Relaxed structures: Y3Rh2ZnAu2

Shear strain was applied to Y3Rh2ZnAu2 between [100] and [001]. The strain is the decrease of the right angle between them, in hundredths of a radian. Indices refer to the conventional cell of the ordered crystal (Ama2). Only the atoms relaxed in the strained cells.

Y3Rh2ZnAu2 (Ama2), +1.5% shear strain between [100] and [001], relaxed in r2SCAN (VASP):
{"group": "Cc", "cell": {"a": 7.158, "b": 12.263, "c": 7.501, "beta": 90.86}, "sites": [["Au", "4a", 0.1234, 0.1148, 0.2493], ["Au", "4a", 0.2716, 0.4985, 0.2504], ["Rh", "4a", 0.0129, 0.3184, 0.7493], ["Rh", "4a", 0.4705, 0.167, 0.7509], ["Y", "4a", 0.2958, 0.3001, 0.0031], ["Y", "4a", 0.2962, 0.2999, 0.4965], ["Y", "4a", 0.4149, 0.0003, 0.5004], ["Zn", "4a", 0.1147, 0.1094, 0.7502]]}

Y3Rh2ZnAu2 (Ama2), +1.5% shear strain between [100] and [001], relaxed in PBEsol (VASP):
{"group": "Cc", "cell": {"a": 7.059, "b": 12.132, "c": 7.451, "beta": 90.86}, "sites": [["Au", "4a", 0.2285, 0.0016, 0.2495], ["Au", "4a", 0.3779, 0.3855, 0.2506], ["Rh", "4a", 0.0245, 0.3334, 0.7491], ["Rh", "4a", 0.4903, 0.1791, 0.7507], ["Y", "4a", 0.0862, 0.4997, 0.9997], ["Y", "4a", 0.2035, 0.1999, 0.0026], ["Y", "4a", 0.2039, 0.1998, 0.4978], ["Zn", "4a", 0.3851, 0.3895, 0.7499]]}

Y3Rh2ZnAu2 (Ama2), +3% shear strain between [100] and [001], relaxed in r2SCAN (VASP):
{"group": "Cc", "cell": {"a": 7.159, "b": 12.263, "c": 7.502, "beta": 91.72}, "sites": [["Au", "4a", 0.1235, 0.1148, 0.2484], ["Au", "4a", 0.2719, 0.4984, 0.2507], ["Rh", "4a", 0.0127, 0.3185, 0.7485], ["Rh", "4a", 0.4702, 0.1669, 0.7519], ["Y", "4a", 0.2957, 0.3002, 0.0028], ["Y", "4a", 0.2963, 0.2999, 0.4963], ["Y", "4a", 0.415, 0.0006, 0.5008], ["Zn", "4a", 0.1147, 0.1094, 0.7505]]}

Y3Rh2ZnAu2 (Ama2), +3% shear strain between [100] and [001], relaxed in PBEsol (VASP):
{"group": "Cc", "cell": {"a": 7.06, "b": 12.132, "c": 7.451, "beta": 91.72}, "sites": [["Au", "4a", 0.2283, 0.0016, 0.249], ["Au", "4a", 0.3779, 0.3855, 0.2513], ["Rh", "4a", 0.0247, 0.3335, 0.7482], ["Rh", "4a", 0.4905, 0.179, 0.7514], ["Y", "4a", 0.0861, 0.4995, 0.9995], ["Y", "4a", 0.2033, 0.2, 0.0028], ["Y", "4a", 0.2041, 0.1996, 0.498], ["Zn", "4a", 0.3851, 0.3895, 0.7499]]}

Y3Rh2ZnAu2 (Ama2), +4.5% shear strain between [100] and [001], relaxed in r2SCAN (VASP):
{"group": "Cc", "cell": {"a": 7.16, "b": 12.263, "c": 7.503, "beta": 92.58}, "sites": [["Au", "4a", 0.1236, 0.1148, 0.2476], ["Au", "4a", 0.2723, 0.4984, 0.2511], ["Rh", "4a", 0.0125, 0.3187, 0.7478], ["Rh", "4a", 0.4698, 0.1668, 0.7528], ["Y", "4a", 0.2955, 0.3004, 0.0026], ["Y", "4a", 0.2965, 0.2999, 0.4961], ["Y", "4a", 0.4151, 0.0008, 0.5012], ["Zn", "4a", 0.1146, 0.1094, 0.7509]]}

Y3Rh2ZnAu2 (Ama2), +4.5% shear strain between [100] and [001], relaxed in PBEsol (VASP):
{"group": "Cc", "cell": {"a": 7.061, "b": 12.132, "c": 7.452, "beta": 92.58}, "sites": [["Au", "4a", 0.228, 0.0017, 0.2485], ["Au", "4a", 0.3778, 0.3855, 0.2519], ["Rh", "4a", 0.025, 0.3336, 0.7473], ["Rh", "4a", 0.4907, 0.1789, 0.7521], ["Y", "4a", 0.086, 0.4992, 0.9993], ["Y", "4a", 0.2031, 0.2, 0.0029], ["Y", "4a", 0.2044, 0.1995, 0.4983], ["Zn", "4a", 0.3851, 0.3895, 0.7498]]}
